Relaxed structures: Ga2PAs

The P and As atoms of Ga2PAs were arranged in different patterns on the sites that they share. All patterns used one cell of 12 atoms with 6 of these sites, and the atoms and the lattice relaxed.

Ga2PAs (P3m1), P3m1 order with 33% unlike pairs, relaxed in r2SCAN+D3(BJ) (GPAW):
{"group": "P3m1", "cell": {"a": 3.927, "c": 19.233}, "sites": [["As", "1b", "1/3", "2/3", 0.3717], ["As", "1b", "1/3", "2/3", 0.8674], ["As", "1c", "2/3", "1/3", 0.0383], ["Ga", "1a", 0, 0, 0.3276], ["Ga", "1a", 0, 0, 0.8233], ["Ga", "1b", "1/3", "2/3", 0.4987], ["Ga", "1b", "1/3", "2/3", 0.9943], ["Ga", "1c", "2/3", "1/3", 0.1654], ["Ga", "1c", "2/3", "1/3", 0.661], ["P", "1a", 0, 0, 0.2047], ["P", "1a", 0, 0, 0.7005], ["P", "1c", "2/3", "1/3", 0.538]]}

Ga2PAs (R3m), relaxed in r2SCAN+D3(BJ) (GPAW):
{"group": "R3m", "cell": {"a": 3.927, "c": 19.233}, "sites": [["As", "3a", 0, 0, 0.8669], ["Ga", "3a", 0, 0, 0.4895], ["Ga", "3a", 0, 0, 0.994], ["P", "3a", 0, 0, 0.3666]]}

Ga2PAs (P3m1), P3m1 order with 17% unlike pairs, relaxed in r2SCAN+D3(BJ) (GPAW):
{"group": "P3m1", "cell": {"a": 3.927, "c": 19.234}, "sites": [["As", "1a", 0, 0, 0.2045], ["As", "1b", "1/3", "2/3", 0.8627], ["As", "1c", "2/3", "1/3", 0.0336], ["Ga", "1a", 0, 0, 0.3316], ["Ga", "1a", 0, 0, 0.8185], ["Ga", "1b", "1/3", "2/3", 0.4939], ["Ga", "1b", "1/3", "2/3", 0.9895], ["Ga", "1c", "2/3", "1/3", 0.1605], ["Ga", "1c", "2/3", "1/3", 0.6563], ["P", "1a", 0, 0, 0.6957], ["P", "1b", "1/3", "2/3", 0.3709], ["P", "1c", "2/3", "1/3", 0.5333]]}
